Relaxed structures: BaSrPt

Films of BaSrPt with (11-20) faces were cut to different thicknesses. Each has the bulk's composition, and bare surfaces. The in-plane lattice was held at the bulk's, and all atoms relaxed.

BaSrPt (P3m1), relaxed in r2SCAN+D3(BJ):
{"group": "P3m1", "cell": {"a": 4.447, "c": 7.233}, "sites": [["Ba", "1b", "1/3", "2/3", 0.9988], ["Pt", "1c", "2/3", "1/3", 0.7634], ["Sr", "1a", 0, 0, 0.5426]]}

The (11-20) surface of BaSrPt (P3m1), 4.4 Å film, relaxed in r2SCAN:
6
Lattice="7.3334 0 0 0 7.7613 0 0 0 15.2077" pbc="T T F"
Ba 0.03 3.596 6.303
Sr 3.444 6.785 6.562
Pt 1.624 1.261 7.077
Pt 1.624 5.141 8.131
Sr 3.444 2.905 8.646
Ba 0.03 7.477 8.905

The (11-20) surface of BaSrPt (P3m1), 4.4 Å film, relaxed in PBEsol:
6
Lattice="7.1166 0 0 0 7.6477 0 0 0 15.2077" pbc="T T F"
Ba 7.059 3.221 6.3
Sr 3.398 6.977 6.433
Pt 1.607 1.273 7.556
Pt 1.607 5.097 7.652
Sr 3.398 3.154 8.775
Ba 7.059 7.045 8.908

The (11-20) surface of BaSrPt (P3m1), 4.4 Å film, relaxed in r2SCAN+D3(BJ):
6
Lattice="7.2325 0 0 0 7.7021 0 0 0 15.2077" pbc="T T F"
Ba 0.023 3.573 6.26
Sr 3.413 6.732 6.55
Pt 1.592 1.248 7.082
Pt 1.592 5.099 8.126
Sr 3.413 2.881 8.658
Ba 0.023 7.424 8.948

The (11-20) surface of BaSrPt (P3m1), 6.6 Å film, relaxed in r2SCAN:
9
Lattice="7.3334 0 0 0 7.7613 0 0 0 17.4154" pbc="T T F"
Ba 0.071 3.719 6.455
Pt 1.678 1.308 6.578
Sr 3.355 6.641 6.669
Sr 3.328 2.616 8.708
Pt 1.727 5.14 8.708
Ba 0.033 7.715 8.708
Sr 3.355 6.641 10.746
Pt 1.678 1.308 10.838
Ba 0.071 3.719 10.961

The (11-20) surface of BaSrPt (P3m1), 6.6 Å film, relaxed in PBEsol:
9
Lattice="7.1166 0 0 0 7.6477 0 0 0 17.4154" pbc="T T F"
Ba 0.054 3.682 6.486
Pt 1.624 1.287 6.61
Sr 3.276 6.533 6.693
Sr 3.259 2.566 8.708
Pt 1.667 5.059 8.708
Ba 0.01 7.612 8.708
Sr 3.276 6.533 10.723
Pt 1.624 1.287 10.806
Ba 0.054 3.682 10.929

The (11-20) surface of BaSrPt (P3m1), 6.6 Å film, relaxed in r2SCAN+D3(BJ):
9
Lattice="7.2325 0 0 0 7.7021 0 0 0 17.4154" pbc="T T F"
Ba 0.043 3.7 6.446
Pt 1.657 1.297 6.561
Sr 3.333 6.581 6.664
Sr 3.293 2.587 8.708
Pt 1.699 5.099 8.708
Ba 0.025 7.668 8.708
Sr 3.333 6.581 10.751
Pt 1.657 1.297 10.855
Ba 0.043 3.7 10.97

The (11-20) surface of BaSrPt (P3m1), 8.8 Å film, relaxed in r2SCAN:
12
Lattice="7.3334 0 0 0 7.7613 0 0 0 19.623" pbc="T T F"
Ba 0.114 3.747 6.358
Sr 3.39 6.674 6.642
Pt 1.644 1.294 6.652
Pt 1.728 5.143 8.542
Sr 3.312 2.587 8.738
Ba 0.008 7.72 8.739
Ba 0.008 3.839 10.884
Sr 3.312 6.467 10.885
Pt 1.728 1.262 11.081
Sr 3.39 2.794 12.981
Pt 1.644 5.174 12.971
Ba 0.114 7.627 13.265

The (11-20) surface of BaSrPt (P3m1), 8.8 Å film, relaxed in PBEsol:
12
Lattice="7.1166 0 0 0 7.6477 0 0 0 19.623" pbc="T T F"
Ba 0.086 3.699 6.414
Pt 1.594 1.275 6.701
Sr 3.31 6.57 6.669
Pt 1.674 5.068 8.556
Sr 3.237 2.539 8.77
Ba 7.111 7.615 8.77
Ba 7.111 3.791 10.853
Sr 3.237 6.363 10.853
Pt 1.674 1.244 11.067
Pt 1.594 5.099 12.922
Sr 3.31 2.747 12.954
Ba 0.086 7.523 13.209

The (11-20) surface of BaSrPt (P3m1), 8.8 Å film, relaxed in r2SCAN+D3(BJ):
12
Lattice="7.2325 0 0 0 7.7021 0 0 0 19.623" pbc="T T F"
Ba 0.087 3.725 6.351
Sr 3.368 6.618 6.632
Pt 1.618 1.282 6.656
Pt 1.706 5.105 8.54
Sr 3.286 2.563 8.744
Ba 7.224 7.665 8.751
Ba 7.224 3.814 10.872
Sr 3.286 6.414 10.879
Pt 1.706 1.254 11.083
Sr 3.368 2.767 12.991
Pt 1.618 5.133 12.967
Ba 0.087 7.576 13.272

The (11-20) surface of BaSrPt (P3m1), 11.0 Å film, relaxed in r2SCAN:
15
Lattice="7.3334 0 0 0 7.7613 0 0 0 21.8307" pbc="T T F"
Ba 0.109 3.747 6.379
Pt 1.691 1.306 6.564
Sr 3.399 6.656 6.682
Pt 1.704 5.144 8.588
Sr 3.321 2.601 8.696
Ba 0.028 7.751 8.662
Pt 1.726 1.279 10.915
Ba 7.321 3.855 10.915
Sr 3.271 6.426 10.915
Sr 3.321 2.601 13.135
Pt 1.704 5.144 13.243
Ba 0.028 7.751 13.169
Sr 3.399 6.656 15.149
Pt 1.691 1.306 15.267
Ba 0.109 3.747 15.452

The (11-20) surface of BaSrPt (P3m1), 11.0 Å film, relaxed in PBEsol:
15
Lattice="7.1166 0 0 0 7.6477 0 0 0 21.8307" pbc="T T F"
Ba 0.082 3.706 6.452
Pt 1.633 1.288 6.624
Sr 3.313 6.551 6.728
Pt 1.649 5.067 8.625
Sr 3.25 2.555 8.728
Ba 0.011 7.645 8.707
Pt 1.682 1.259 10.915
Ba 7.099 3.799 10.915
Sr 3.198 6.324 10.915
Sr 3.25 2.555 13.103
Ba 0.011 7.645 13.124
Pt 1.649 5.067 13.206
Sr 3.313 6.551 15.103
Pt 1.633 1.288 15.207
Ba 0.082 3.706 15.379

The (11-20) surface of BaSrPt (P3m1), 11.0 Å film, relaxed in r2SCAN+D3(BJ):
15
Lattice="7.2325 0 0 0 7.7021 0 0 0 21.8307" pbc="T T F"
Ba 0.082 3.726 6.38
Pt 1.666 1.294 6.567
Sr 3.373 6.598 6.684
Pt 1.679 5.105 8.599
Sr 3.297 2.578 8.7
Ba 0.011 7.697 8.676
Pt 1.709 1.272 10.915
Ba 7.198 3.829 10.915
Sr 3.251 6.374 10.915
Sr 3.297 2.578 13.131
Pt 1.679 5.105 13.232
Ba 0.011 7.697 13.155
Sr 3.373 6.598 15.147
Pt 1.666 1.294 15.264
Ba 0.082 3.726 15.451
